Computed properties of Mn5Co4Pd (P4/m)

This crystal was built from Fe5Co4Pd (P4/m; itself made from CoFe by substitution) by replacing Fe by Mn.

VASP relaxed the cell in PBEsol, with PBE PAW potentials (Mn_pv, Co, Pd), a 500 eV cutoff, Gaussian smearing of 0.1 eV. A copy was also relaxed with the machine-learned potential MACE-MPA-0.

Computing times, on virtual CPUs of a shared server
Method | k-points | One run
PBEsol (VASP) | 6×6×12 | 2.6 min on 8 CPUs
MACE-MPA-0 | n/a | under 1 s on 1 CPU
One run is the wall time to compute the 10-atom cell from scratch, at fixed geometry with those k-points, plus any analysis of its bands, orbitals and charges, which differs between methods.

The formation energy's elemental references include antiferromagnetic fcc Mn. The spins were started parallel, and another order may lie lower.

Formation energy (eV/atom): PBEsol gives 0.037, MACE-MPA-0 gives −0.045
Spin moment per atom (μB): PBEsol gives 2.10
Volume per atom (Å³): PBEsol gives 11.77, MACE-MPA-0 gives 12.61
Bulk modulus (GPa): MACE-MPA-0 gives 169

It has no band gap in PBEsol, and the states at the Fermi level are mainly Mn d and Co d.

At 0 K, MACE-MPA-0 finds no imaginary vibration in a supercell of 20 atoms. In PBEsol it is unstable against its elements.

The crystal is tetragonal (P4/m). Its primitive cell in JSON:
{"lattice_angstrom": [[4.5379, 0.0, 4.5379], [4.5379, 0.0, -4.5379], [0.0, 2.8588, 0.0]], "species": ["Mn", "Mn", "Mn", "Mn", "Mn", "Co", "Co", "Co", "Co", "Pd"], "fractional": [[0.1051, 0.3161, 0.0], [0.8949, 0.6839, 0.0], [0.6839, 0.1051, 0.0], [0.5, 0.5, 0.0], [0.3161, 0.8949, 0.0], [0.7971, 0.3966, 0.5], [0.6034, 0.7971, 0.5], [0.3966, 0.2029, 0.5], [0.2029, 0.6034, 0.5], [0.0, 0.0, 0.5]]}